Relaxed structures: LaN

Hydrostatic pressure was applied to LaN. The atoms and the lattice relaxed at each pressure.

LaN (Fm-3m), unstable to distortion according to a learned potential, relaxed in vdW-DF3-opt2 (Quantum ESPRESSO):
{"group": "Fm-3m", "cell": {"a": 5.273}, "sites": [["La", "4a", 0, 0, 0], ["N", "4b", 0, 0, 0.5]]}

LaN (Fm-3m), unstable to distortion according to a learned potential, relaxed in revTPSS (VASP):
{"group": "Fm-3m", "cell": {"a": 5.289}, "sites": [["La", "4a", 0, 0, 0], ["N", "4b", 0, 0, 0.5]]}

LaN (Fm-3m), unstable to distortion according to a learned potential, relaxed in revPBE0 (VASP):
{"group": "Fm-3m", "cell": {"a": 5.303}, "sites": [["La", "4a", 0, 0, 0], ["N", "4b", 0, 0, 0.5]]}

LaN (Fm-3m), at 3 GPa, relaxed in r2SCAN (our DFT code):
{"group": "Fm-3m", "cell": {"a": 5.267}, "sites": [["La", "4a", 0, 0, 0], ["N", "4b", 0, 0, 0.5]]}

LaN (Fm-3m), at 3 GPa, relaxed in PBEsol (Quantum ESPRESSO):
{"group": "Fm-3m", "cell": {"a": 5.215}, "sites": [["La", "4a", 0, 0, 0], ["N", "4b", 0, 0, 0.5]]}

LaN (Fm-3m), at 3 GPa, relaxed in vdW-DF3-opt2 (Quantum ESPRESSO):
{"group": "Fm-3m", "cell": {"a": 5.236}, "sites": [["La", "4a", 0, 0, 0], ["N", "4b", 0, 0, 0.5]]}

LaN (Fm-3m), at 3 GPa, relaxed in LDA (GPAW):
{"group": "Fm-3m", "cell": {"a": 5.181}, "sites": [["La", "4a", 0, 0, 0], ["N", "4b", 0, 0, 0.5]]}

LaN (Fm-3m), at 3 GPa, relaxed in revTPSS (VASP):
{"group": "Fm-3m", "cell": {"a": 5.25}, "sites": [["La", "4a", 0, 0, 0], ["N", "4b", 0, 0, 0.5]]}

LaN (Fm-3m), at 3 GPa, relaxed in HSE06 (VASP):
{"group": "Fm-3m", "cell": {"a": 5.253}, "sites": [["La", "4a", 0, 0, 0], ["N", "4b", 0, 0, 0.5]]}

LaN (Fm-3m), at 3 GPa, relaxed in revPBE0 (VASP):
{"group": "Fm-3m", "cell": {"a": 5.265}, "sites": [["La", "4a", 0, 0, 0], ["N", "4b", 0, 0, 0.5]]}

LaN (Fm-3m), at 6 GPa, relaxed in r2SCAN (our DFT code):
{"group": "Fm-3m", "cell": {"a": 5.232}, "sites": [["La", "4a", 0, 0, 0], ["N", "4b", 0, 0, 0.5]]}

LaN (Fm-3m), at 6 GPa, relaxed in PBEsol (Quantum ESPRESSO):
{"group": "Fm-3m", "cell": {"a": 5.18}, "sites": [["La", "4a", 0, 0, 0], ["N", "4b", 0, 0, 0.5]]}

LaN (Fm-3m), at 6 GPa, relaxed in vdW-DF3-opt2 (Quantum ESPRESSO):
{"group": "Fm-3m", "cell": {"a": 5.201}, "sites": [["La", "4a", 0, 0, 0], ["N", "4b", 0, 0, 0.5]]}

LaN (Fm-3m), at 6 GPa, relaxed in LDA (GPAW):
{"group": "Fm-3m", "cell": {"a": 5.146}, "sites": [["La", "4a", 0, 0, 0], ["N", "4b", 0, 0, 0.5]]}

LaN (Fm-3m), at 6 GPa, relaxed in revTPSS (VASP):
{"group": "Fm-3m", "cell": {"a": 5.215}, "sites": [["La", "4a", 0, 0, 0], ["N", "4b", 0, 0, 0.5]]}

LaN (Fm-3m), at 6 GPa, relaxed in HSE06 (VASP) (doubtful: the result may have an error that comes from the set-up or the analysis):
{"group": "Fm-3m", "cell": {"a": 5.23}, "sites": [["La", "4a", 0, 0, 0], ["N", "4b", 0, 0, 0.5]]}

LaN (Fm-3m), at 6 GPa, relaxed in revPBE0 (VASP) (doubtful: the result may have an error that comes from the set-up or the analysis):
{"group": "Fm-3m", "cell": {"a": 5.241}, "sites": [["La", "4a", 0, 0, 0], ["N", "4b", 0, 0, 0.5]]}

LaN (Fm-3m), at 9 GPa, relaxed in r2SCAN (our DFT code) (doubtful: the k-mesh, or the interpolation on it, may be too coarse):
{"group": "Fm-3m", "cell": {"a": 5.195}, "sites": [["La", "4a", 0, 0, 0], ["N", "4b", 0, 0, 0.5]]}

LaN (Fm-3m), at 9 GPa, relaxed in PBEsol (Quantum ESPRESSO):
{"group": "Fm-3m", "cell": {"a": 5.145}, "sites": [["La", "4a", 0, 0, 0], ["N", "4b", 0, 0, 0.5]]}

LaN (Fm-3m), at 9 GPa, relaxed in vdW-DF3-opt2 (Quantum ESPRESSO):
{"group": "Fm-3m", "cell": {"a": 5.166}, "sites": [["La", "4a", 0, 0, 0], ["N", "4b", 0, 0, 0.5]]}

LaN (Fm-3m), at 9 GPa, relaxed in LDA (GPAW):
{"group": "Fm-3m", "cell": {"a": 5.116}, "sites": [["La", "4a", 0, 0, 0], ["N", "4b", 0, 0, 0.5]]}

LaN (Fm-3m), at 9 GPa, relaxed in revTPSS (VASP):
{"group": "Fm-3m", "cell": {"a": 5.181}, "sites": [["La", "4a", 0, 0, 0], ["N", "4b", 0, 0, 0.5]]}

LaN (Fm-3m), at 9 GPa, relaxed in HSE06 (VASP) (doubtful: the result may have an error that comes from the set-up or the analysis):
{"group": "Fm-3m", "cell": {"a": 5.206}, "sites": [["La", "4a", 0, 0, 0], ["N", "4b", 0, 0, 0.5]]}

LaN (Fm-3m), at 9 GPa, relaxed in revPBE0 (VASP) (doubtful: the result may have an error that comes from the set-up or the analysis):
{"group": "Fm-3m", "cell": {"a": 5.22}, "sites": [["La", "4a", 0, 0, 0], ["N", "4b", 0, 0, 0.5]]}
